Relaxed structures: HgZn3S4

The amount of Au in HgZn3S4 was varied, by putting it in place of one Zn atom (site 5 of 6) in cells of 48 and 16 atoms. In each cell the atoms and the lattice relaxed.

HgZn3S4 (P3m1), relaxed in PBEsol (Quantum ESPRESSO):
{"group": "P3m1", "cell": {"a": 3.855, "c": 25.588}, "sites": [["Hg", "1a", 0, 0, 0.8738], ["Hg", "1b", "1/3", "2/3", 0.4933], ["S", "1a", 0, 0, 0.2764], ["S", "1a", 0, 0, 0.7764], ["S", "1b", "1/3", "2/3", 0.157], ["S", "1b", "1/3", "2/3", 0.396], ["S", "1b", "1/3", "2/3", 0.6571], ["S", "1b", "1/3", "2/3", 0.9185], ["S", "1c", "2/3", "1/3", 0.0372], ["S", "1c", "2/3", "1/3", 0.538], ["Zn", "1a", 0, 0, 0.367], ["Zn", "1b", "1/3", "2/3", 0.0085], ["Zn", "1b", "1/3", "2/3", 0.2474], ["Zn", "1b", "1/3", "2/3", 0.7476], ["Zn", "1c", "2/3", "1/3", 0.1278], ["Zn", "1c", "2/3", "1/3", 0.6281]]}

HgZn3S4 (P3m1), relaxed in vdW-DF-cx (SIESTA):
{"group": "P3m1", "cell": {"a": 3.908, "c": 25.969}, "sites": [["Hg", "1a", 0, 0, 0.8741], ["Hg", "1b", "1/3", "2/3", 0.4936], ["S", "1a", 0, 0, 0.2763], ["S", "1a", 0, 0, 0.7766], ["S", "1b", "1/3", "2/3", 0.157], ["S", "1b", "1/3", "2/3", 0.3961], ["S", "1b", "1/3", "2/3", 0.6571], ["S", "1b", "1/3", "2/3", 0.9182], ["S", "1c", "2/3", "1/3", 0.0371], ["S", "1c", "2/3", "1/3", 0.5377], ["Zn", "1a", 0, 0, 0.3669], ["Zn", "1b", "1/3", "2/3", 0.0083], ["Zn", "1b", "1/3", "2/3", 0.2474], ["Zn", "1b", "1/3", "2/3", 0.7477], ["Zn", "1c", "2/3", "1/3", 0.1278], ["Zn", "1c", "2/3", "1/3", 0.6281]]}

Au substituting for Zn (site 5 of 6) in HgZn3S4 (P3m1), 5.56% Au, relaxed in r2SCAN (VASP):
{"group": "P31m", "cell": {"a": 6.72, "c": 25.905}, "sites": [["Au", "1a", 0, 0, 0.3645], ["Hg", "1a", 0, 0, 0.8738], ["Hg", "2b", "1/3", "2/3", 0.8739], ["Hg", "3c", 0, 0.3398, 0.4931], ["S", "1a", 0, 0, 0.27], ["S", "1a", 0, 0, 0.7767], ["S", "2b", "1/3", "2/3", 0.2765], ["S", "2b", "1/3", "2/3", 0.7768], ["S", "3c", 0, 0.3333, 0.9187], ["S", "3c", 0, 0.334, 0.6582], ["S", "3c", 0, 0.336, 0.1557], ["S", "3c", 0, 0.3465, 0.3979], ["S", "3c", 0, 0.6672, 0.0366], ["S", "3c", 0, 0.672, 0.5397], ["Zn", "2b", "1/3", "2/3", 0.3668], ["Zn", "3c", 0, 0.3337, 0.748], ["Zn", "3c", 0, 0.3338, 0.0086], ["Zn", "3c", 0, 0.335, 0.2463], ["Zn", "3c", 0, 0.6677, 0.629], ["Zn", "3c", 0, 0.6692, 0.1272]]}

Au substituting for Zn (site 5 of 6) in HgZn3S4 (P3m1), 5.56% Au, relaxed in PBEsol (Quantum ESPRESSO):
{"group": "P31m", "cell": {"a": 6.672, "c": 25.707}, "sites": [["Au", "1a", 0, 0, 0.3646], ["Hg", "1a", 0, 0, 0.8737], ["Hg", "2b", "1/3", "2/3", 0.8737], ["Hg", "3c", 0, 0.3413, 0.4932], ["S", "1a", 0, 0, 0.2704], ["S", "1a", 0, 0, 0.7768], ["S", "2b", "1/3", "2/3", 0.2767], ["S", "2b", "1/3", "2/3", 0.7769], ["S", "3c", 0, 0.3333, 0.9183], ["S", "3c", 0, 0.3338, 0.658], ["S", "3c", 0, 0.3354, 0.1558], ["S", "3c", 0, 0.3444, 0.3981], ["S", "3c", 0, 0.667, 0.0365], ["S", "3c", 0, 0.673, 0.5394], ["Zn", "2b", "1/3", "2/3", 0.3673], ["Zn", "3c", 0, 0.3335, 0.7479], ["Zn", "3c", 0, 0.3335, 0.0084], ["Zn", "3c", 0, 0.3349, 0.2465], ["Zn", "3c", 0, 0.6671, 0.6289], ["Zn", "3c", 0, 0.668, 0.1274]]}

Au substituting for Zn (site 5 of 6) in HgZn3S4 (P3m1), 5.56% Au, relaxed in vdW-DF-cx (SIESTA):
{"group": "P31m", "cell": {"a": 6.765, "c": 26.086}, "sites": [["Au", "1a", 0, 0, 0.3638], ["Hg", "1a", 0, 0, 0.8741], ["Hg", "2b", "1/3", "2/3", 0.8741], ["Hg", "3c", 0, 0.3405, 0.4934], ["S", "1a", 0, 0, 0.2701], ["S", "1a", 0, 0, 0.7771], ["S", "2b", "1/3", "2/3", 0.2766], ["S", "2b", "1/3", "2/3", 0.7771], ["S", "3c", 0, 0.3334, 0.9181], ["S", "3c", 0, 0.3337, 0.658], ["S", "3c", 0, 0.3353, 0.1558], ["S", "3c", 0, 0.344, 0.398], ["S", "3c", 0, 0.667, 0.0365], ["S", "3c", 0, 0.6726, 0.539], ["Zn", "2b", "1/3", "2/3", 0.3671], ["Zn", "3c", 0, 0.3334, 0.7479], ["Zn", "3c", 0, 0.3335, 0.0085], ["Zn", "3c", 0, 0.3348, 0.2467], ["Zn", "3c", 0, 0.6669, 0.6288], ["Zn", "3c", 0, 0.6679, 0.1274]]}

Au substituting for Zn (site 5 of 6) in HgZn3S4 (P3m1), 16.7% Au, relaxed in r2SCAN (VASP) (doubtful):
16
Lattice="3.3756 1.9489 0 -3.3756 1.9489 0 0 0 25.978" pbc="T T T"
Zn 0 0 0.192
S -1.125 1.949 0.913
Zn -1.125 1.949 3.262
S 0 0 3.988
Zn 0 0 6.338
S 1.125 1.949 7.052
Au 1.125 1.949 9.558
S 0 0 10.4
Hg 0 0 12.898
S -1.125 1.949 14.061
Zn -1.125 1.949 16.382
S 0 0 17.118
Zn 0 0 19.45
S 1.125 1.949 20.179
Hg 1.125 1.949 22.705
S 0 0 23.844

Au substituting for Zn (site 5 of 6) in HgZn3S4 (P3m1), 16.7% Au, relaxed in PBEsol (Quantum ESPRESSO):
16
Lattice="3.3523 1.9355 0 -3.3523 1.9355 0 0 0 25.7678" pbc="T T T"
Zn 0 0 0.189
S -1.117 1.935 0.903
Zn -1.117 1.935 3.239
S 0 0 3.959
Zn 0 0 6.297
S 1.117 1.935 7.007
Au 1.117 1.935 9.477
S 0 0 10.32
Hg 0 0 12.791
S -1.117 1.935 13.937
Zn -1.117 1.935 16.243
S 0 0 16.975
Zn 0 0 19.294
S 1.117 1.935 20.02
Hg 1.117 1.935 22.521
S 0 0 23.644

Au substituting for Zn (site 5 of 6) in HgZn3S4 (P3m1), 16.7% Au, relaxed in vdW-DF-cx (SIESTA):
16
Lattice="3.3912 1.9579 0 -3.3912 1.9579 0 0 0 26.1664" pbc="T T T"
Zn 0 0 0.198
S -1.13 1.958 0.922
Zn -1.13 1.958 3.291
S 0 0 4.023
Zn 0 0 6.397
S 1.13 1.958 7.112
Au 1.13 1.958 9.6
S 0 0 10.478
Hg 0 0 12.987
S -1.13 1.958 14.146
Zn -1.13 1.958 16.492
S 0 0 17.243
Zn 0 0 19.593
S 1.13 1.958 20.341
Hg 1.13 1.958 22.876
S 0 0 24.008
